Crystal record: HfZr3Au8 (Immm)

This crystal was built from TiPd2 (I4/mmm) by replacing Ti by Hf, then replacing 75% of the Hf by Zr in an ordered pattern, then replacing Pd by Au.

Method
r2SCAN: meta-GGA DFT (our DFT code), gave the structure
HSE06: hybrid DFT (our DFT code), relaxed for itself
PBEsol: plane-wave DFT (our DFT code), relaxed for itself
PET-OMAD-S: machine-learned potential, relaxed for itself

Computing times, on virtual CPUs of a shared AMD EPYC server
Method | k-points | One run
r2SCAN (our DFT code) | 7×7×7 | 1.8 min on 2 CPUs
PBEsol (our DFT code) | 7×7×7 | 92 s on 1 CPU
OFR2 (VASP) | 7×7×7 | not given
r2SCAN+SOC (our DFT code) | 7×7×7 | 94 s on 12 CPUs
HSE06 (our DFT code) | 7×7×7 | 67 s on 16 CPUs
PET-OMAD-S | n/a | under 1 s on 1 CPU
One run is the wall time to compute the 12-atom cell from scratch, at fixed geometry with those k-points, plus any analysis of its bands, orbitals and charges, which differs between methods.

HSE06 tends to make a metal's bands too wide and its moments too large, so a GGA is often nearer to measurement. The density of states is a broadened average over interpolated bands, and can be 20% or more from the value at the Fermi level itself.

Structure
data_HfZr3Au8
_symmetry_space_group_name_H-M 'Immm'
_symmetry_Int_Tables_number 71
_cell_length_a 5.05
_cell_length_b 8.776
_cell_length_c 10.097
_cell_angle_alpha 90
_cell_angle_beta 90
_cell_angle_gamma 90
loop_
_atom_site_label
_atom_site_fract_x
_atom_site_fract_y
_atom_site_fract_z
Zr1 0 0 0.2499
Zr2 0.5 0 0
Hf1 0 0.5 0
Au1 0 0.3324 0.2485
Au2 0 0.1695 0
Au3 0 0.1672 0.5

Properties
Formation energy (eV/atom): r2SCAN gives −0.627, HSE06 gives −0.602, PBEsol gives −0.634, PET-OMAD-S gives −0.635
Volume per atom (Å³): r2SCAN gives 18.64, HSE06 gives 18.57, PBEsol gives 18.18, PET-OMAD-S gives 18.14
Bulk modulus (GPa): PBEsol gives 170, PET-OMAD-S gives 156
Density of states within 0.4 eV of E_F (states/eV per atom): r2SCAN gives 0.49, HSE06 gives 0.36, PBEsol gives 0.49
Shear modulus (GPa): PBEsol gives 40, PET-OMAD-S gives 38
Debye temperature from elasticity (K): PBEsol gives 207, PET-OMAD-S gives 202

It has no band gap in r2SCAN. It has none in HSE06 either.

Stability
At 0 K, r2SCAN finds no imaginary vibration at the zone centre.